Relaxed structures: GeSi4C5

Hydrostatic pressure was applied to GeSi4C5. The atoms and the lattice relaxed at each pressure.

GeSi4C5 (Cm), at 4 GPa, relaxed in PBE (GPAW):
{"group": "Cm", "cell": {"a": 10.329, "b": 3.115, "c": 7.629, "beta": 119.52}, "sites": [["C", "2a", 0.0924, 0.5, 0.3874], ["C", "2a", 0.2022, 0, 0.8109], ["C", "2a", 0.2985, 0.5, 0.2015], ["C", "2a", 0.4083, 0, 0.6021], ["C", "2a", 0.4986, 0.5, 0.9978], ["Ge", "2a", 0.2001, 0, 0.5495], ["Si", "2a", 0.0024, 0, 0.7522], ["Si", "2a", 0.0979, 0.5, 0.1453], ["Si", "2a", 0.3013, 0.5, 0.9549], ["Si", "2a", 0.3983, 0, 0.3483]]}

GeSi4C5 (Cm), at 8 GPa, relaxed in PBE (GPAW):
{"group": "Cm", "cell": {"a": 10.27, "b": 3.097, "c": 7.585, "beta": 119.53}, "sites": [["C", "2a", 0.0924, 0.5, 0.3874], ["C", "2a", 0.2023, 0, 0.811], ["C", "2a", 0.2984, 0.5, 0.2016], ["C", "2a", 0.4083, 0, 0.6022], ["C", "2a", 0.4986, 0.5, 0.9977], ["Ge", "2a", 0.2001, 0, 0.5496], ["Si", "2a", 0.0024, 0, 0.7522], ["Si", "2a", 0.0979, 0.5, 0.1452], ["Si", "2a", 0.3014, 0.5, 0.955], ["Si", "2a", 0.3982, 0, 0.3482]]}

GeSi4C5 (Cm), at 12 GPa, relaxed in PBE (GPAW):
{"group": "Cm", "cell": {"a": 10.214, "b": 3.08, "c": 7.544, "beta": 119.53}, "sites": [["C", "2a", 0.0924, 0.5, 0.3873], ["C", "2a", 0.2023, 0, 0.811], ["C", "2a", 0.2984, 0.5, 0.2016], ["C", "2a", 0.4083, 0, 0.6022], ["C", "2a", 0.4985, 0.5, 0.9977], ["Ge", "2a", 0.2002, 0, 0.5496], ["Si", "2a", 0.0025, 0, 0.7522], ["Si", "2a", 0.0979, 0.5, 0.1451], ["Si", "2a", 0.3014, 0.5, 0.955], ["Si", "2a", 0.3981, 0, 0.3482]]}
